Crystal record: ScAg3C (Pm-3m)

The starting structure is that of ScRu3C (Pm-3m), with Ru replaced by Ag.

Structure relaxed by LDA in the program VASP. Relaxed separately: the machine-learned potential PET-OMat-S, SCAN (VASP) and PBE (GPAW).

Computing times, on virtual CPUs of a shared server
Method | k-points | One run
LDA (VASP) | 8×8×8 | not given
PBE (GPAW) | 8×8×8 | 45 s on 2 CPUs
SCAN (VASP) | 8×8×8 | not given
PET-OMat-S | n/a | under 1 s on 1 CPU
One run is the wall time to compute the 5-atom cell from scratch, at fixed geometry with those k-points, plus any analysis of its bands, orbitals and charges, which differs between methods.

The density of states is a broadened average over interpolated bands, and can be 20% or more from the value at the Fermi level itself. LDA: This metal's phonons change too much with the k-mesh or smearing to give. The formation energy's elemental references include diamond-cubic C.

The crystal is cubic (Pm-3m). Its primitive cell in POSCAR format:
ScAg3C
1.0
4.2568 0 0
0 4.2568 0
0 0 4.2568
C Sc Ag
1 1 3
Direct
0.5 0.5 0.5
0 0 0
0 0.5 0.5
0.5 0 0.5
0.5 0.5 0

At 0 K, LDA finds no imaginary vibration at the zone centre, though PET-OMat-S finds a vibration that is very soft or unstable. In LDA it is unstable against its elements.

Formation energy (eV/atom): LDA gives 0.550, PET-OMat-S gives 0.578, PBE gives 0.575
Volume per atom (Å³): LDA gives 15.43, PET-OMat-S gives 16.67, SCAN gives 16.14, PBE gives 16.68
Bulk modulus (GPa): LDA gives 141, PET-OMat-S gives 98
Density of states at E_F (states/eV per atom): LDA gives 0.83, SCAN gives 0.75, PBE gives 0.89
Shear modulus (GPa): LDA gives 39, PET-OMat-S gives 26

It has no band gap in LDA, and the states at the Fermi level are mainly Sc d.